Computed properties of Cs2LiIrBr6 (P-3m1)

The starting structure is a calculated one, made by putting other elements into a structure from the Materials Project or the Crystallography Open Database and relaxing it with the learned potential PET-OMat.

Structure relaxed by r2SCAN in our DFT code. Also run on that structure: the hybrid HSE06 (our DFT code). Relaxed separately: PBEsol (our DFT code) and the machine-learned potential PET-OMat-S.

Computing times, on virtual CPUs of a shared AMD EPYC server
Method | k-points | One run
r2SCAN (our DFT code) | 4×4×4 | 35 s on 1 CPU
PBEsol (our DFT code) | 4×4×4 | 24 s on 1 CPU
rSCAN (GPAW) | 4×4×4 | not given
TM (VASP) | 4×4×4 | not given
DD-PBE0 (VASP) | 2×2×2 | not given
HSE06 (our DFT code) | 3×3×3 | 75 s on 1 CPU
PET-OMat-S | n/a | under 1 s on 1 CPU
One run is the wall time to compute the 10-atom cell from scratch, at fixed geometry with those k-points, plus any analysis of its bands, orbitals and charges, which differs between methods. One run of DD-PBE0 (VASP) leaves out the run for its permittivity. Semilocal runs correct the energies, forces and stresses of HSE06 (our DFT code) for a coarse k-mesh, and a single run's time leaves them out.

Spin-orbit coupling is left out of the properties listed below, though the crystal holds Ir. The formation energy's elemental references include the Br2 molecule. The HSE06 k-mesh is coarse, which can put its gap about 0.05 eV off.

data_Cs2LiIrBr6
_symmetry_space_group_name_H-M 'P-3m1'
_symmetry_Int_Tables_number 164
_cell_length_a 7.576
_cell_length_b 7.576
_cell_length_c 6.432
_cell_angle_alpha 90
_cell_angle_beta 90
_cell_angle_gamma 120
loop_
_atom_site_label
_atom_site_fract_x
_atom_site_fract_y
_atom_site_fract_z
Li1 0 0 0
Br1 0.1562 0.3124 0.2731
Cs1 0.6667 0.3333 0.2613
Ir1 0 0 0.5

At 0 K, r2SCAN finds no imaginary vibration at the zone centre.

Property | r2SCAN | HSE06 | PBEsol | PET-OMat-S
Band gap (eV) | 2.04 | 3.10 | 1.62 | n/a
Formation energy (eV/atom) | −1.490 | n/a | −1.325 | −1.320
Volume per atom (Å³) | 31.97 | n/a | 30.66 | 34.06
Mean static permittivity | 7.0 | n/a | 7.8 | n/a
Bulk modulus (GPa) | n/a | n/a | 11 | 8
Harmonic-mean electron mass (m_e) | n/a | 1.110 | 1.077 | n/a

In r2SCAN the gap is nearly direct; the valence edge is mainly Ir d and Br p; the conduction edge is mainly Ir d and Br p. The hybrid DD-PBE0 in the program VASP disagrees on the band gap, giving 4.31 eV.